Relaxed structures: Sr2CaSe3

Shear strain was applied to Sr2CaSe3 between [001] and [010]. The strain is the decrease of the right angle between them, in hundredths of a radian. Indices refer to the conventional cell of the ordered crystal (Cmcm). On the hexagonal axes of the simpler crystal in which Sr and Ca aren't told apart, [001] is of the type <0001> and [010] is of the type <10-10>. Only the atoms relaxed in the strained cells.

Sr2CaSe3 (Cmcm), +1.12% shear strain between [001] and [010], relaxed in HSE06 (VASP):
{"group": "C2/m", "cell": {"a": 7.356, "b": 12.744, "c": 7.555, "beta": 90.64}, "sites": [["Ca", "4i", 0.1659, 0.5, 0.7503], ["Se", "2a", 0, 0, 0], ["Se", "2c", 0, 0, 0.5], ["Se", "4g", 0, 0.3405, 0], ["Se", "4h", 0, 0.3407, 0.5], ["Sr", "8j", 0.1655, 0.1673, 0.7499]]}

Sr2CaSe3 (Cmcm), +1.12% shear strain between [001] and [010], relaxed in PBEsol (VASP):
{"group": "C2/m", "cell": {"a": 7.268, "b": 12.596, "c": 7.482, "beta": 90.64}, "sites": [["Ca", "4i", 0.1666, 0.5, 0.7503], ["Se", "2a", 0, 0, 0], ["Se", "2c", 0, 0, 0.5], ["Se", "4g", 0, 0.341, 0], ["Se", "4h", 0, 0.3411, 0.5], ["Sr", "8j", 0.1652, 0.1677, 0.7499]]}

Sr2CaSe3 (Cmcm), +1.12% shear strain between [001] and [010], relaxed in r2SCAN (VASP):
{"group": "C2/m", "cell": {"a": 7.357, "b": 12.749, "c": 7.572, "beta": 90.64}, "sites": [["Ca", "4i", 0.166, 0.5, 0.7503], ["Se", "2a", 0, 0, 0], ["Se", "2c", 0, 0, 0.5], ["Se", "4g", 0, 0.3407, 0], ["Se", "4h", 0, 0.3409, 0.5], ["Sr", "8j", 0.1654, 0.1674, 0.7499]]}

Sr2CaSe3 (Cmcm), +2.25% shear strain between [001] and [010], relaxed in HSE06 (VASP):
{"group": "C2/m", "cell": {"a": 7.356, "b": 12.744, "c": 7.555, "beta": 91.29}, "sites": [["Ca", "4i", 0.1657, 0.5, 0.7507], ["Se", "2a", 0, 0, 0], ["Se", "2c", 0, 0, 0.5], ["Se", "4g", 0, 0.3405, 0], ["Se", "4h", 0, 0.3408, 0.5], ["Sr", "8j", 0.1653, 0.1673, 0.7497]]}

Sr2CaSe3 (Cmcm), +2.25% shear strain between [001] and [010], relaxed in PBEsol (VASP):
{"group": "C2/m", "cell": {"a": 7.269, "b": 12.596, "c": 7.482, "beta": 91.29}, "sites": [["Ca", "4i", 0.1664, 0.5, 0.7507], ["Se", "2a", 0, 0, 0], ["Se", "2c", 0, 0, 0.5], ["Se", "4g", 0, 0.3409, 0], ["Se", "4h", 0, 0.3412, 0.5], ["Sr", "8j", 0.165, 0.1677, 0.7498]]}

Sr2CaSe3 (Cmcm), +2.25% shear strain between [001] and [010], relaxed in r2SCAN (VASP):
{"group": "C2/m", "cell": {"a": 7.358, "b": 12.749, "c": 7.572, "beta": 91.29}, "sites": [["Ca", "4i", 0.1658, 0.5, 0.7507], ["Se", "2a", 0, 0, 0], ["Se", "2c", 0, 0, 0.5], ["Se", "4g", 0, 0.3406, 0], ["Se", "4h", 0, 0.341, 0.5], ["Sr", "8j", 0.1652, 0.1674, 0.7497]]}

Sr2CaSe3 (Cmcm), +3.38% shear strain between [001] and [010], relaxed in HSE06 (VASP):
{"group": "C2/m", "cell": {"a": 7.357, "b": 12.744, "c": 7.556, "beta": 91.94}, "sites": [["Ca", "4i", 0.1653, 0.5, 0.751], ["Se", "2a", 0, 0, 0], ["Se", "2c", 0, 0, 0.5], ["Se", "4g", 0, 0.3404, 0], ["Se", "4h", 0, 0.3409, 0.5], ["Sr", "8j", 0.165, 0.1674, 0.7496]]}

Sr2CaSe3 (Cmcm), +3.38% shear strain between [001] and [010], relaxed in PBEsol (VASP):
{"group": "C2/m", "cell": {"a": 7.269, "b": 12.596, "c": 7.483, "beta": 91.94}, "sites": [["Ca", "4i", 0.1661, 0.5, 0.751], ["Se", "2a", 0, 0, 0], ["Se", "2c", 0, 0, 0.5], ["Se", "4g", 0, 0.3408, 0], ["Se", "4h", 0, 0.3413, 0.5], ["Sr", "8j", 0.1647, 0.1677, 0.7496]]}

Sr2CaSe3 (Cmcm), +3.38% shear strain between [001] and [010], relaxed in r2SCAN (VASP):
{"group": "C2/m", "cell": {"a": 7.358, "b": 12.749, "c": 7.573, "beta": 91.94}, "sites": [["Ca", "4i", 0.1655, 0.5, 0.751], ["Se", "2a", 0, 0, 0], ["Se", "2c", 0, 0, 0.5], ["Se", "4g", 0, 0.3406, 0], ["Se", "4h", 0, 0.3411, 0.5], ["Sr", "8j", 0.1649, 0.1674, 0.7496]]}
